Relaxed structures: Cd2SSe

Biaxial strain was applied to Cd2SSe in the (100) plane. Positive strain is tensile. Indices refer to the conventional cell of the ordered crystal (C2/m). The atoms and the rest of the lattice relaxed, so that the only stress is the imposed one.

Cd2SSe (C2/m), relaxed in PBE (GPAW):
{"group": "C2/m", "cell": {"a": 13.187, "b": 3.967, "c": 6.933, "beta": 100.58}, "sites": [["Cd", "2a", 0, 0, 0], ["Cd", "2d", 0, 0.5, 0.5], ["Cd", "4i", 0.2475, 0, 0.7683], ["S", "4i", 0.1268, 0.5, 0.8551], ["Se", "4i", 0.1243, 0, 0.3528]]}

Cd2SSe (C2/m), -1.5% biaxial strain in the (100) plane, relaxed in PBE (GPAW):
{"group": "C2/m", "cell": {"a": 13.323, "b": 3.907, "c": 6.826, "beta": 100.18}, "sites": [["Cd", "2a", 0, 0, 0], ["Cd", "2d", 0, 0.5, 0.5], ["Cd", "4i", 0.2468, 0, 0.7667], ["S", "4i", 0.1263, 0.5, 0.86], ["Se", "4i", 0.1246, 0, 0.357]]}

Cd2SSe (C2/m), -0.75% biaxial strain in the (100) plane, relaxed in PBE (GPAW):
{"group": "C2/m", "cell": {"a": 13.255, "b": 3.936, "c": 6.878, "beta": 100.37}, "sites": [["Cd", "2a", 0, 0, 0], ["Cd", "2d", 0, 0.5, 0.5], ["Cd", "4i", 0.2471, 0, 0.7674], ["S", "4i", 0.1265, 0.5, 0.8576], ["Se", "4i", 0.1245, 0, 0.3549]]}

Cd2SSe (C2/m), +0.75% biaxial strain in the (100) plane, relaxed in PBE (GPAW):
{"group": "C2/m", "cell": {"a": 13.128, "b": 3.996, "c": 6.982, "beta": 100.79}, "sites": [["Cd", "2a", 0, 0, 0], ["Cd", "2d", 0, 0.5, 0.5], ["Cd", "4i", 0.2479, 0, 0.7691], ["S", "4i", 0.1271, 0.5, 0.853], ["Se", "4i", 0.1241, 0, 0.351]]}

Cd2SSe (C2/m), +1.5% biaxial strain in the (100) plane, relaxed in PBE (GPAW):
{"group": "C2/m", "cell": {"a": 13.07, "b": 4.026, "c": 7.034, "beta": 101.03}, "sites": [["Cd", "2a", 0, 0, 0], ["Cd", "2d", 0, 0.5, 0.5], ["Cd", "4i", 0.2483, 0, 0.77], ["S", "4i", 0.1274, 0.5, 0.8508], ["Se", "4i", 0.124, 0, 0.3491]]}

Cd2SSe (C2/m), +1.5% biaxial strain in the (100) plane, other dimensions held, relaxed in PBE (GPAW):
{"group": "C2/m", "cell": {"a": 13.189, "b": 4.026, "c": 7.034, "beta": 100.7}, "sites": [["Cd", "2a", 0, 0, 0], ["Cd", "2d", 0, 0.5, 0.5], ["Cd", "4i", 0.2489, 0, 0.7713], ["S", "4i", 0.1281, 0.5, 0.8491], ["Se", "4i", 0.1231, 0, 0.3472]]}
